Relaxed structures: PbSnSTe

Biaxial strain was applied to PbSnSTe in the (001) plane. Positive strain is tensile. Indices refer to the conventional cell of the ordered crystal (Pmm2). The atoms and the rest of the lattice relaxed, so that the only stress is the imposed one.

PbSnSTe (Pmm2), unstable to distortion according to a learned potential, relaxed in r2SCAN (VASP):
{"group": "Pmm2", "cell": {"a": 4.312, "b": 6.206, "c": 4.688}, "sites": [["Pb", "1a", 0, 0, 0.2491], ["S", "1b", 0, 0.5, 0.1834], ["Sn", "1d", 0.5, 0.5, 0.8288], ["Te", "1c", 0.5, 0, 0.7387]]}

PbSnSTe (Pmm2), -3% biaxial strain in the (001) plane, relaxed in r2SCAN (VASP):
{"group": "Pmm2", "cell": {"a": 4.182, "b": 6.022, "c": 4.821}, "sites": [["Pb", "1a", 0, 0, 0.2533], ["S", "1b", 0, 0.5, 0.1832], ["Sn", "1d", 0.5, 0.5, 0.8287], ["Te", "1c", 0.5, 0, 0.7348]]}

PbSnSTe (Pmm2), -3% biaxial strain in the (001) plane, relaxed in PBE (VASP):
{"group": "Pmm2", "cell": {"a": 4.229, "b": 6.047, "c": 4.851}, "sites": [["Pb", "1a", 0, 0, 0.2484], ["S", "1b", 0, 0.5, 0.1888], ["Sn", "1d", 0.5, 0.5, 0.8353], ["Te", "1c", 0.5, 0, 0.7276]]}

PbSnSTe (Pmm2), -1.5% biaxial strain in the (001) plane, relaxed in r2SCAN (VASP):
{"group": "Pmm2", "cell": {"a": 4.247, "b": 6.115, "c": 4.749}, "sites": [["Pb", "1a", 0, 0, 0.2512], ["S", "1b", 0, 0.5, 0.1836], ["Sn", "1d", 0.5, 0.5, 0.8283], ["Te", "1c", 0.5, 0, 0.7368]]}

PbSnSTe (Pmm2), -1.5% biaxial strain in the (001) plane, relaxed in PBE (VASP):
{"group": "Pmm2", "cell": {"a": 4.295, "b": 6.141, "c": 4.762}, "sites": [["Pb", "1a", 0, 0, 0.2476], ["S", "1b", 0, 0.5, 0.1887], ["Sn", "1d", 0.5, 0.5, 0.832], ["Te", "1c", 0.5, 0, 0.7317]]}

PbSnSTe (Pmm2), +1.5% biaxial strain in the (001) plane, relaxed in r2SCAN (VASP):
{"group": "Pmm2", "cell": {"a": 4.376, "b": 6.301, "c": 4.629}, "sites": [["Pb", "1a", 0, 0, 0.2466], ["S", "1b", 0, 0.5, 0.1832], ["Sn", "1d", 0.5, 0.5, 0.8297], ["Te", "1c", 0.5, 0, 0.7404]]}

PbSnSTe (Pmm2), +1.5% biaxial strain in the (001) plane, relaxed in PBE (VASP):
{"group": "Pmm2", "cell": {"a": 4.426, "b": 6.328, "c": 4.642}, "sites": [["Pb", "1a", 0, 0, 0.2446], ["S", "1b", 0, 0.5, 0.1869], ["Sn", "1d", 0.5, 0.5, 0.8321], ["Te", "1c", 0.5, 0, 0.7364]]}

PbSnSTe (Pmm2), +3% biaxial strain in the (001) plane, relaxed in r2SCAN (VASP):
{"group": "Pmm2", "cell": {"a": 4.441, "b": 6.394, "c": 4.576}, "sites": [["Pb", "1a", 0, 0, 0.2451], ["S", "1b", 0, 0.5, 0.1822], ["Sn", "1d", 0.5, 0.5, 0.8308], ["Te", "1c", 0.5, 0, 0.7419]]}

PbSnSTe (Pmm2), +3% biaxial strain in the (001) plane, relaxed in PBE (VASP):
{"group": "Pmm2", "cell": {"a": 4.491, "b": 6.421, "c": 4.589}, "sites": [["Pb", "1a", 0, 0, 0.2436], ["S", "1b", 0, 0.5, 0.1854], ["Sn", "1d", 0.5, 0.5, 0.8328], ["Te", "1c", 0.5, 0, 0.7382]]}

PbSnSTe (Pmm2), +3% biaxial strain in the (001) plane, other dimensions held, relaxed in r2SCAN (VASP):
{"group": "Pmm2", "cell": {"a": 4.441, "b": 6.394, "c": 4.686}, "sites": [["Pb", "1a", 0, 0, 0.2454], ["S", "1b", 0, 0.5, 0.1775], ["Sn", "1d", 0.5, 0.5, 0.8348], ["Te", "1c", 0.5, 0, 0.7423]]}

PbSnSTe (Pmm2), +3% biaxial strain in the (001) plane, other dimensions held, relaxed in PBE (VASP):
{"group": "Pmm2", "cell": {"a": 4.491, "b": 6.421, "c": 4.699}, "sites": [["Pb", "1a", 0, 0, 0.245], ["S", "1b", 0, 0.5, 0.1803], ["Sn", "1d", 0.5, 0.5, 0.8372], ["Te", "1c", 0.5, 0, 0.7375]]}
